Relaxed structures: GeO2

One point defect at a time was put into GeO2: O vacancy; Ge vacancy; H interstitial. The perfect cell has 24 atoms. Its lattice was held, and the atoms relaxed.

A neutral O vacancy in GeO2 (P41212), 24-atom cell, relaxed in r2SCAN (VASP):
23
Lattice="-4.9817 4.9817 0 -4.9817 -4.9817 0 4.9817 0 7.1006" pbc="T T T"
Ge -3.434 -3.463 0.063
O -3.546 -1.729 0.303
O -3.823 3.348 0.396
O -3.831 0.819 1.429
O -4.123 -4.182 1.511
Ge -4.029 -0.885 1.756
Ge -4.345 4.072 1.921
O -5.696 -1.204 2.146
O -3.017 -1.305 3.105
O -3.289 3.666 3.264
Ge -1.299 -1.559 3.376
Ge -1.61 3.359 3.585
O -1.203 -3.294 3.717
O -1.454 1.65 3.932
O -1.033 -0.871 4.983
O -1.158 4.203 5.047
Ge -0.882 -4.043 5.265
Ge -0.926 0.823 5.381
O -4.166 1.109 5.638
O 0.764 1.207 5.622
O -1.707 -3.463 6.704
O -1.729 1.168 6.905
Ge 1.575 1.699 7.081

A neutral O vacancy in GeO2 (P41212), 24-atom cell, relaxed in PBEsol (VASP):
23
Lattice="-4.9805 4.9805 0 -4.9805 -4.9805 0 4.9805 0 7.1851" pbc="T T T"
Ge -3.445 -3.475 0.062
O -3.545 -1.735 0.312
O -3.83 3.341 0.402
O -3.827 0.813 1.444
O -4.127 -4.186 1.524
Ge -4.016 -0.898 1.776
Ge -4.328 4.06 1.942
O -5.689 -1.204 2.176
O -3.007 -1.302 3.138
O -3.282 3.665 3.301
Ge -1.285 -1.548 3.421
Ge -1.596 3.371 3.63
O -1.195 -3.288 3.767
O -1.449 1.655 3.981
O -1.038 -0.868 5.038
O -1.164 4.21 5.106
Ge -0.894 -4.026 5.329
Ge -0.939 0.832 5.444
O -4.17 1.113 5.709
O 0.758 1.206 5.692
O -1.712 -3.454 6.781
O -1.734 1.157 6.98
Ge 1.561 1.684 7.165

A neutral H interstitial in GeO2 (P41212), 24-atom cell, relaxed in PBEsol (VASP):
25
Lattice="-4.9805 4.9805 0 -4.9805 -4.9805 0 4.9805 0 7.1851" pbc="T T T"
O -3.781 -1.586 0.166
O -3.613 3.349 0.293
O -3.761 -4.135 1.507
O -3.803 0.871 1.518
Ge -4.187 -0.836 1.719
Ge -4.127 3.989 1.842
O -0.881 -1.109 2.094
O -5.9 -1.044 2.083
H -3.678 -3.511 2.298
O -3.394 -1.753 3.037
O -3.354 3.578 3.363
Ge -1.681 -1.687 3.565
Ge -1.61 3.332 3.59
O -1.253 1.618 3.805
O -1.35 -3.393 3.87
O -1.301 -0.852 5.069
O -1.118 4.078 5.104
Ge -0.849 0.838 5.341
Ge -0.867 -4.162 5.382
O -4.111 1.018 5.663
O 0.876 1.054 5.671
O -1.607 1.452 6.824
O 3.37 1.366 6.878
Ge -3.326 1.723 7.057
Ge 1.645 1.619 7.158
